Relaxed structures: Zr2PtS6

In Zr2PtS6, a fraction x of the Pt atoms was replaced by Hf. Every composition used one cell of 18 atoms with 2 of these sites, and the atoms and the lattice relaxed.

Zr2PtS6 (C2/m), relaxed in r2SCAN+D3(BJ) (VASP):
{"group": "C2/m", "cell": {"a": 6.171, "b": 10.688, "c": 5.962, "beta": 90.01}, "sites": [["Pt", "2a", 0, 0, 0], ["S", "4i", 0.1835, 0.5, 0.242], ["S", "8j", 0.1583, 0.1583, 0.2421], ["Zr", "4g", 0, 0.3333, 0]]}

Zr2PtS6 (started in C2/m), relaxed in rev-vdW-DF2 (VASP):
{"group": "P-31m", "cell": {"a": 6.142, "c": 5.958}, "sites": [["Pt", "1a", 0, 0, 0], ["S", "6k", 0, 0.3183, 0.7532], ["Zr", "2c", "1/3", "2/3", 0]]}

HfZr4PtS12 (C2/m), relaxed in rev-vdW-DF2 (VASP):
{"group": "C2/m", "cell": {"a": 13.254, "b": 10.782, "c": 6.238, "beta": 117.93}, "sites": [["Hf", "2a", 0, 0, 0], ["Pt", "2d", 0, 0.5, 0.5], ["S", "4i", 0.1245, 0.5, 0.3077], ["S", "4i", 0.125, 0, 0.7921], ["S", "8j", 0.1245, 0.343, 0.7845], ["S", "8j", 0.1254, 0.1668, 0.2896], ["Zr", "4g", 0, 0.336, 0], ["Zr", "4h", 0, 0.1702, 0.5]]}
